Relaxed structures: ZnHfP2

In ZnHfP2 at 1 GPa, every Zn atom was replaced by Be or Cd. Each began in the structure of ZnHfP2, and the atoms and the lattice relaxed at 1 GPa within its symmetry.

BeHfP2 (R3m), at 1 GPa, relaxed in PBE (VASP):
{"group": "R3m", "cell": {"a": 3.787, "c": 18.987}, "sites": [["Be", "3a", 0, 0, 0.9893], ["Hf", "3a", 0, 0, 0.5097], ["P", "3a", 0, 0, 0.1123], ["P", "3a", 0, 0, 0.6387]]}

CdHfP2 (R3m), at 1 GPa, relaxed in PBE (VASP):
{"group": "R3m", "cell": {"a": 4.251, "c": 19.455}, "sites": [["Cd", "3a", 0, 0, 0.0074], ["Hf", "3a", 0, 0, 0.4986], ["P", "3a", 0, 0, 0.375], ["P", "3a", 0, 0, 0.869]]}
